Computed properties of Ti2PtPd (P4/mmm)

The starting structure is a calculated one from the Alexandria database (agm001228356).

Method
The geometry is from PBEsol (our DFT code, 420 eV cutoff) under symmetry constraints. Values from the machine-learned potential MACE-MPA-0 follow a separate relaxation.

Computing times, on virtual CPUs of a shared AMD EPYC server
Method | k-points | One run
PBEsol (our DFT code) | 10×10×10 | 24 s on 1 CPU
r2SCAN (our DFT code) | 10×10×10 | 25 s on 1 CPU
MS-PBEl (VASP) | 10×10×10 | not given
HSE06 (our DFT code) | 8×8×8 | 32 s on 4 CPUs
HISS (our DFT code) | 8×8×8 | 36 s on 4 CPUs
MACE-MPA-0 | n/a | under 1 s on 1 CPU
One run is the wall time to compute the 4-atom cell from scratch, at fixed geometry with those k-points, plus any analysis of its bands, orbitals and charges, which differs between methods.

The plasma energy is the unscreened one, from the bands' slopes on the Fermi surface, which was sampled on a fine grid of its own, and not on the k-mesh. It is not the plasmon's energy, which is shifted by transitions between bands. Among metals that have been measured, Drude fits to optical data mostly come within 10% of such values for simple and noble metals. They are up to about 40% lower for transition metals and their compounds, and lower still for strongly correlated ones. The mean over directions is a root mean square. Spin-orbit coupling can matter with Pt: in tests on metals with 5d elements, it lowered the plasma energy by 5% typically and 17% at most. The resistivity is only the part that phonons cause in a perfect, ordered crystal, by the Boltzmann equation with harmonic phonons and no thermal expansion. In tests, half of 74 compounds measured 1.1 to 2 times r2SCAN's value, or 1.2 to 2.1 times PBEsol's, in part from their defects. A quarter measured more, carbides often several times as much, and a few about a third less than was computed. Spin-orbit coupling is left out, and can matter with Pt: in tests with Ta, W, Re, Ir and Pt, leaving it out put the resistivity 4 to 36% low. The mean over directions is the inverse of the mean conductivity, and is near a polycrystal's value.

Structure
The crystal is tetragonal (P4/mmm). Its primitive cell in POSCAR format:
Ti2PtPd
1.0
3.9455 0 0
0 3.9455 0
0 0 3.8411
Ti Pd Pt
2 1 1
Direct
0 0.5 0.5
0.5 0 0.5
0 0 0
0.5 0.5 0

Properties
Formation energy (eV/atom): PBEsol gives −0.756, MACE-MPA-0 gives −0.729
Volume per atom (Å³): PBEsol gives 14.95, MACE-MPA-0 gives 15.63
Resistivity from phonons at 300 K (mean over directions), in μΩ cm: PBEsol gives 17.5
Drude plasma energy (mean over directions), in eV: PBEsol gives 5.91

It has no band gap in PBEsol, and the states at the Fermi level are mainly Ti d. It has none in HSE06 or HISS either. r2SCAN in our DFT code disagrees on the resistivity from phonons at 300 K (mean over directions), giving 22.1 μΩ cm.

Stability
At 0 K, PBEsol finds no imaginary vibration in a supercell of 144 atoms.